Relaxed structures: CdSe

The crystal structure of CdSe was changed from zinc blende to wurtzite, NiAs type or rocksalt. The composition was held, and the atoms and the lattice relaxed within each structure's symmetry.

CdSe (P63/mmc), relaxed in PBE+D3 (GPAW):
{"group": "P6_3/mmc", "cell": {"a": 4.002, "c": 6.66}, "sites": [["Cd", "2a", 0, 0, 0], ["Se", "2c", "1/3", "2/3", 0.25]]}

CdSe (P63/mmc), relaxed in rSCAN (GPAW):
{"group": "P6_3/mmc", "cell": {"a": 4.016, "c": 6.645}, "sites": [["Cd", "2a", 0, 0, 0], ["Se", "2c", "1/3", "2/3", 0.25]]}

CdSe (Fm-3m), relaxed in PBE+D3 (GPAW):
{"group": "Fm-3m", "cell": {"a": 5.667}, "sites": [["Cd", "4a", 0, 0, 0], ["Se", "4b", 0, 0, 0.5]]}
